Computed properties of Ti5CrSi2 (P-4m2)

This crystal was modelled from V3Si (Pm-3n) by replacing V by Ti, then replacing 16.7% of the Ti by Cr in an ordered pattern.

Method
The geometry is from r2SCAN (VASP, 450 eV cutoff) under symmetry constraints. Single-point runs followed with RPA@r2SCAN (VASP). Values from PBEsol (VASP) follow a separate relaxation.

Computing times, on virtual CPUs of a shared Intel Xeon server
Method | k-points | One run
r2SCAN (VASP) | 8×8×8 | not given
r2SCAN (GPAW) | 8×8×8 | 4.1 min on 8 CPUs
PBEsol (VASP) | 8×8×8 | not given
MS1 (VASP) | 8×8×8 | not given
RPA@r2SCAN (VASP) | n/a | not given
One run is the wall time to compute the 8-atom cell from scratch, at fixed geometry with those k-points, plus any analysis of its bands, orbitals and charges, which differs between methods. The RPA's time for a cell covers about twenty starts of its program, on the primitive cell and several k-meshes, which count as one run.

The properties listed below are for a state with no moment on Cr. The RPA's numerical error is about 5 meV per atom in a crystal with a clear gap and 15 in one without, or at times three times that, so it doesn't resolve smaller differences. Its formation energies count from magnetic elements whose own energies can be 0.1 to 0.2 eV per atom off. The density of states is a broadened average over interpolated bands, and can be 20% or more from the value at the Fermi level itself.

Structure
data_Ti5CrSi2
_symmetry_space_group_name_H-M 'P-4m2'
_symmetry_Int_Tables_number 115
_cell_length_a 4.893
_cell_length_b 4.893
_cell_length_c 4.905
_cell_angle_alpha 90
_cell_angle_beta 90
_cell_angle_gamma 90
loop_
_atom_site_label
_atom_site_fract_x
_atom_site_fract_y
_atom_site_fract_z
Si1 0 0.5 0.2484
Cr1 0 0 0
Ti1 0 0 0.5
Ti2 0.5 0.2465 0.2427

Properties
Formation energy (eV/atom): r2SCAN gives −0.362, PBEsol gives −0.450, RPA@r2SCAN gives −0.339
Volume per atom (Å³): r2SCAN gives 14.68, PBEsol gives 14.30
Density of states within 0.4 eV of E_F (states/eV per atom): r2SCAN gives 1.33, PBEsol gives 1.40

It has no band gap in r2SCAN, and the states at the Fermi level are mainly Ti d and Cr d.

Stability
At 0 K, the machine-learned potential MACE-MPA-0 finds no imaginary vibration in a supercell of 64 atoms. Its r2SCAN energy of mixing from Ti3Si and Cr3Si in the Pm-3n structure is +42 meV/atom. In RPA@r2SCAN (VASP), at the r2SCAN geometry, this crystal's energy of mixing from Ti3Si and Cr3Si in the Pm-3n structure is 19.7 meV/atom.